Relaxed structures: ZnGa4GeN6

One point defect at a time was put into ZnGa4GeN6: Ge-on-N antisite (site 3 of 4); Ga vacancy (site 2 of 2). The perfect cell has 36 atoms. Its lattice was held, and the atoms relaxed.

ZnGa4GeN6 (Cm), relaxed in r2SCAN:
{"group": "Cm", "cell": {"a": 5.513, "b": 9.554, "c": 5.192, "beta": 90.02}, "sites": [["Ga", "4b", 0.1677, 0.1662, 0.5018], ["Ga", "4b", 0.333, 0.3329, 0.0165], ["Ge", "2a", 0.1665, 0.5, 0.5051], ["N", "2a", 0.1792, 0.5, 0.1489], ["N", "2a", 0.3452, 0, 0.6179], ["N", "4b", 0.1601, 0.1727, 0.1336], ["N", "4b", 0.3278, 0.3393, 0.6336], ["Zn", "2a", 0.3319, 0, 0.0131]]}

ZnGa4GeN6 (Cm), relaxed in PBEsol:
{"group": "Cm", "cell": {"a": 5.51, "b": 9.549, "c": 5.192, "beta": 90.02}, "sites": [["Ga", "4b", 0.1677, 0.1661, 0.5017], ["Ga", "4b", 0.3331, 0.3328, 0.0164], ["Ge", "2a", 0.1662, 0.5, 0.5051], ["N", "2a", 0.178, 0.5, 0.1479], ["N", "2a", 0.3445, 0, 0.6198], ["N", "4b", 0.1607, 0.172, 0.1332], ["N", "4b", 0.3281, 0.3389, 0.6339], ["Zn", "2a", 0.3321, 0, 0.0128]]}

ZnGa4GeN6 (Cm), relaxed in r2SCAN+rVV10:
{"group": "Cm", "cell": {"a": 5.5, "b": 9.532, "c": 5.181, "beta": 90.02}, "sites": [["Ga", "4b", 0.1677, 0.1662, 0.502], ["Ga", "4b", 0.333, 0.3329, 0.0162], ["Ge", "2a", 0.1664, 0.5, 0.5051], ["N", "2a", 0.179, 0.5, 0.1487], ["N", "2a", 0.3451, 0, 0.6183], ["N", "4b", 0.1602, 0.1725, 0.1336], ["N", "4b", 0.3279, 0.3392, 0.6337], ["Zn", "2a", 0.332, 0, 0.0129]]}

A neutral Ge-on-N antisite (site 3 of 4) in ZnGa4GeN6 (Cm), 36-atom cell, spin-polarized, relaxed in r2SCAN:
36
Lattice="2.7554 4.7769 -5.1912 2.7554 -4.7769 -5.1912 -5.5137 0 -5.1927" pbc="T T T"
Ga -0.898 -1.573 -12.994
Ga -0.898 1.573 -12.994
Ge 1.852 0 -12.71
Ga -1.9 -2.946 -10.43
Ga -1.9 2.946 -10.43
Zn -1.893 0 -10.34
Ga 0.885 -1.598 -10.243
Zn 3.729 0 -10.244
Ga 0.885 1.598 -10.243
N -0.906 -1.537 -9.672
N -0.906 1.537 -9.672
N 1.782 0 -9.599
Ga 1.798 -3.198 -7.765
Ga -0.953 -1.608 -7.786
Ge 1.827 0 -7.759
Ga -0.953 1.608 -7.786
Ga 1.798 3.198 -7.765
Ge -3.708 0 -7.742
N -1.907 0 -7.233
N 3.608 0 -7.195
N 0.925 -1.534 -7.089
N 0.925 1.534 -7.089
N -1.836 -3.204 -6.991
N -1.836 3.204 -6.991
Zn -1.464 0 -5.3
Ga 0.908 -1.601 -5.098
Ga 0.908 1.601 -5.098
N 1.872 -3.096 -4.505
N -0.881 -1.669 -4.475
Ge -3.612 0 -4.544
N -0.881 1.669 -4.475
N 1.872 3.096 -4.505
N 1.731 0 -4.411
N 0.915 -1.594 -1.998
N 0.915 1.594 -1.998
N -1.844 0 -1.852

A neutral Ge-on-N antisite (site 3 of 4) in ZnGa4GeN6 (Cm), 36-atom cell, spin-polarized, relaxed in PBEsol:
36
Lattice="2.7542 4.7744 -5.192 2.7542 -4.7744 -5.192 -5.5107 0 -5.1933" pbc="T T T"
Ga -0.897 -1.571 -12.992
Ga -0.897 1.571 -12.992
Ge 1.846 0 -12.72
Ga -1.921 -2.956 -10.432
Ga -1.921 2.956 -10.432
Zn -1.887 0 -10.339
Ga 0.885 -1.603 -10.247
Zn 3.715 0 -10.246
Ga 0.885 1.603 -10.247
N -0.911 -1.548 -9.678
N -0.911 1.548 -9.678
N 1.778 0 -9.606
Ga 1.795 -3.204 -7.768
Ga -0.949 -1.613 -7.787
Ge 1.827 0 -7.76
Ga -0.949 1.613 -7.787
Ga 1.795 3.204 -7.768
Ge -3.697 0 -7.734
N -1.887 0 -7.239
N 3.609 0 -7.181
N 0.926 -1.538 -7.09
N 0.926 1.538 -7.09
N -1.838 -3.197 -6.991
N -1.838 3.197 -6.991
Zn -1.458 0 -5.304
Ga 0.91 -1.594 -5.101
Ga 0.91 1.594 -5.101
Ge -3.578 0 -4.556
N 1.855 -3.104 -4.503
N -0.876 -1.665 -4.476
N -0.876 1.665 -4.476
N 1.855 3.104 -4.503
N 1.744 0 -4.412
N 0.914 -1.593 -1.995
N 0.914 1.593 -1.995
N -1.843 0 -1.841

A neutral Ga vacancy (site 2 of 2) in ZnGa4GeN6 (Cm), 36-atom cell, spin-polarized, relaxed in r2SCAN:
35
Lattice="2.7554 4.7769 -5.1912 2.7554 -4.7769 -5.1912 -5.5137 0 -5.1927" pbc="T T T"
Ga -0.946 -1.622 -12.94
Ge 1.842 -0.011 -12.924
Ga -0.917 1.59 -12.936
Ga 0.939 -1.63 -10.319
Zn -1.868 -0.001 -10.343
Zn 3.704 -0.03 -10.335
Ga 0.92 1.595 -10.294
Ga -1.873 3.194 -10.326
N -0.891 1.658 -9.707
N -0.814 -1.473 -9.633
N 1.768 -0.006 -9.624
Ge 1.838 -0.002 -7.768
Ga -0.93 1.583 -7.786
Ga 1.837 3.189 -7.786
Ga 1.87 -3.194 -7.748
Ga -0.932 -1.596 -7.744
Ge -3.693 0.036 -7.744
N -1.905 0 -7.179
N 3.607 0 -7.18
N -1.806 -3.247 -7.105
N 0.951 -1.536 -7.1
N 0.948 1.536 -7.105
N -1.809 3.232 -7.092
Ga 0.937 -1.56 -5.134
Zn -1.834 0.036 -5.145
Ga 0.922 1.593 -5.098
N -0.881 -1.642 -4.516
N -0.882 1.641 -4.495
N 1.87 3.128 -4.495
N 1.686 -3.149 -4.442
N -3.641 -0.132 -4.38
N 1.777 -0.002 -4.426
N -1.897 -0.006 -1.982
N 0.945 1.542 -1.981
N 0.948 -1.532 -1.909

A neutral Ga vacancy (site 2 of 2) in ZnGa4GeN6 (Cm), 36-atom cell, spin-polarized, relaxed in PBEsol:
35
Lattice="2.7542 4.7744 -5.192 2.7542 -4.7744 -5.192 -5.5107 0 -5.1933" pbc="T T T"
Ge 1.843 -0.011 -12.957
Ga -0.914 1.59 -12.954
Ga -0.936 -1.606 -12.942
Ga 0.916 -1.629 -10.317
Zn -1.855 -0.015 -10.336
Zn 3.704 -0.015 -10.329
Ga 0.919 1.593 -10.303
Ga -1.855 3.216 -10.314
N -0.896 1.64 -9.706
N -0.832 -1.487 -9.643
N 1.779 -0.007 -9.628
Ga -0.933 -1.597 -7.763
Ge 1.841 -0.002 -7.762
Ga -0.93 1.582 -7.78
Ga 1.837 3.191 -7.777
Ga 1.853 -3.195 -7.748
Ge -3.681 0.024 -7.743
N -1.898 0 -7.162
N 3.61 0.003 -7.164
N -1.805 -3.243 -7.097
N 0.95 -1.539 -7.098
N 0.946 1.538 -7.101
N -1.81 3.227 -7.091
Ga 0.947 -1.577 -5.132
Zn -1.857 0.03 -5.133
Ga 0.922 1.593 -5.098
N -0.881 -1.637 -4.512
N -0.887 1.632 -4.5
N 1.867 3.133 -4.499
N 1.7 -3.156 -4.449
N -3.647 -0.101 -4.395
N 1.786 -0.003 -4.432
N -1.893 -0.007 -1.965
N 0.942 1.548 -2.024
N 0.948 -1.533 -1.901

A neutral Ga vacancy (site 2 of 2) in ZnGa4GeN6 (Cm), 36-atom cell, spin-polarized, relaxed in r2SCAN+rVV10:
35
Lattice="2.7491 4.7659 -5.1804 2.7491 -4.7659 -5.1804 -5.501 0 -5.1819" pbc="T T T"
Ga -0.944 -1.618 -12.909
Ge 1.837 -0.009 -12.901
Ga -0.913 1.586 -12.912
Ga 0.934 -1.629 -10.299
Zn -1.864 0 -10.321
Zn 3.695 -0.031 -10.314
Ga 0.918 1.591 -10.275
Ga -1.87 3.189 -10.305
N -0.889 1.654 -9.687
N -0.82 -1.481 -9.619
N 1.763 -0.007 -9.606
Ge 1.834 -0.002 -7.752
Ga -0.928 1.58 -7.77
Ga 1.833 3.182 -7.77
Ga 1.865 -3.187 -7.728
Ga -0.931 -1.594 -7.731
Ge -3.684 0.036 -7.724
N -1.898 0 -7.163
N 3.599 0.002 -7.164
N -1.802 -3.239 -7.089
N 0.948 -1.532 -7.086
N 0.945 1.533 -7.09
N -1.805 3.224 -7.079
Ga 0.938 -1.556 -5.124
Zn -1.829 0.035 -5.134
Ga 0.92 1.59 -5.089
N -0.878 -1.638 -4.507
N -0.879 1.636 -4.483
N 1.864 3.121 -4.482
N 1.694 -3.143 -4.438
N -3.635 -0.122 -4.377
N 1.774 0 -4.414
N -1.893 -0.007 -1.977
N 0.943 1.539 -1.963
N 0.946 -1.53 -1.905
